Computed properties of Mn16SiGe (C2/m)

Mn16SiGe was derived from Mn8Si (I4/mmm) by replacing 50% of the Si by Ge in an ordered pattern.

Method
Our DFT code relaxed the cell in r2SCAN, with our DFT code's soft PAW datasets, plane waves to 500 eV, Gaussian smearing of 0.1 eV. A copy was also relaxed with the hybrid HSE06 (our DFT code).

Computing times, on virtual CPUs of a shared AMD EPYC server
Method | k-points | One run
r2SCAN (our DFT code) | 6×6×5 | 2.3 min on 1 CPU
r2SCAN (VASP) | 6×6×5 | not given
r2SCAN+rVV10 (our DFT code) | 6×6×5 | 61 s on 2 CPUs
HSE06 (our DFT code) | 6×6×5 | 2.8 min on 12 CPUs
PBEsol+DMFT (w2dynamics) | 6×6×6 | not given
One run is the wall time to compute the 18-atom cell from scratch, at fixed geometry with those k-points, plus any analysis of its bands, orbitals and charges, which differs between methods. DMFT's k-points and times are for primitive cells, which can have fewer atoms, and one run covers its bands and all the iterations of its loop.

The properties listed below are for a state with no moment on Mn. The formation energy's elemental references include antiferromagnetic fcc Mn. HSE06 tends to make a metal's bands too wide and its moments too large, so a GGA is often nearer to measurement. The density of states is a broadened average over interpolated bands, and can be 20% or more from the value at the Fermi level itself. A review of the runs doubts the formation energy from r2SCAN (our DFT code) and r2SCAN+rVV10 (our DFT code), as a missing or small moment may come from starting with too little spin, or none.

Properties
Method | Formation energy (eV/atom) | Volume per atom (Å³) | Density of states within 0.4 eV of E_F (states/eV per atom)
r2SCAN | 0.376 | 10.70 | 1.12
HSE06 | n/a | 10.51 | 0.58

It has no band gap in r2SCAN, and the states at the Fermi level are mainly Mn d. It has none in HSE06 either. PBEsol in our DFT code disagrees on the formation energy, giving −0.100 eV/atom. The machine-learned potential SevenNet-l3i5 disagrees on the formation energy, giving −0.042 eV/atom. Dynamical mean-field theory (PBEsol+DMFT in w2dynamics; U = 6 eV and J = 0.76 eV on Mn d) describes the paramagnet at 600 K. Such results depend on U and J. The paramagnet is a Fermi liquid. It has a mass enhancement of 1.7 and no large unscreened d moment.

Stability
At 0 K, PBEsol in our DFT code finds no imaginary vibration at the zone centre. In r2SCAN it is unstable against its elements.

Structure
The crystal is monoclinic (C2/m). Its primitive cell in extended XYZ format, in Å:
18
Lattice="-3.711 -3.7105 -1.7476 3.711 -3.7105 -1.7476 0 -0.0007 6.9917" pbc="T T T"
Ge 0 0 0
Si 0 0 3.496
Mn -1.297 -1.302 5.226
Mn 2.417 -4.999 0.018
Mn 1.297 -6.119 -1.73
Mn -2.417 -2.422 3.478
Mn -2.417 -4.999 0.018
Mn 1.297 -1.302 5.226
Mn -1.297 -6.119 -1.73
Mn 2.417 -2.422 3.478
Mn -1.154 -3.711 -1.748
Mn -1.186 -3.711 1.748
Mn 1.154 -3.711 -1.748
Mn 1.186 -3.711 1.748
Mn 0 -4.871 3.485
Mn 0 -4.891 0.012
Mn 0 -2.531 3.484
Mn 0 -2.55 0.012